Relaxed structures: GeSb2Te4

One point defect at a time was put into a sheet of GeSb2Te4: Sb-on-Te antisite (next to 3 Ge and 3 Sb); Te-on-Sb antisite (site 2 of 2). The perfect cell has 28 atoms. Its lattice was held, and the atoms relaxed.

A neutral Sb-on-Te antisite (next to 3 Ge and 3 Sb) in a sheet of GeSb2Te4, 28-atom cell, relaxed in PBE (GPAW):
28
Lattice="8.5151 0 0 -4.2575 7.3743 0 0 0 24.0227" pbc="T T F"
Te 2.129 3.709 6.442
Te 0.019 7.363 6.442
Te 4.239 7.363 6.442
Te -2.129 3.687 6.47
Sb 2.129 1.229 8.048
Sb 6.386 1.219 8.226
Sb 0.009 4.921 8.226
Sb 4.249 4.921 8.226
Te 2.129 6.145 10.127
Te 0.012 2.451 10.203
Te 4.245 2.451 10.203
Te -2.129 6.159 10.203
Sb -2.129 3.687 12.063
Sb 0.037 0.022 12.329
Sb 4.22 0.022 12.329
Sb 2.129 3.644 12.329
Te 6.386 1.258 13.978
Te -0.025 4.902 13.978
Te 4.283 4.902 13.978
Sb 2.129 1.229 14.053
Ge 2.129 6.145 16.141
Ge 0.028 2.442 16.184
Ge 4.229 2.442 16.184
Ge -2.129 6.178 16.184
Te -2.129 3.687 17.548
Te 2.129 3.692 17.59
Te 0.004 7.372 17.59
Te 4.253 7.372 17.59

A neutral Te-on-Sb antisite (site 2 of 2) in a sheet of GeSb2Te4, 28-atom cell, relaxed in PBE (GPAW):
28
Lattice="8.5151 0 0 -4.2575 7.3743 0 0 0 24.0227" pbc="T T F"
Te 0.561 7.047 6.303
Te 2.054 3.81 6.456
Te 4.111 7.372 6.456
Te 6.329 3.717 6.56
Te 2.117 1.232 7.675
Sb 6.371 1.247 8.277
Sb -0.026 4.915 8.277
Sb 4.264 4.909 8.381
Te 4.185 2.45 10.205
Te -2.161 6.207 10.205
Te -0.018 2.465 10.259
Te 2.089 6.165 10.297
Sb 6.363 3.697 12.014
Sb 8.465 0 12.328
Sb 2.101 3.725 12.328
Sb 4.247 0.003 12.397
Te 6.348 1.292 14.005
Te -0.077 4.913 14.005
Te 4.242 4.922 13.995
Te 2.078 1.255 14.06
Ge 0.001 2.454 16.245
Ge 4.219 2.473 16.21
Ge -2.164 6.166 16.21
Ge 2.101 6.158 16.157
Te 4.229 0.013 17.595
Te 8.48 0.007 17.617
Te 2.102 3.709 17.617
Te 6.36 3.699 17.587
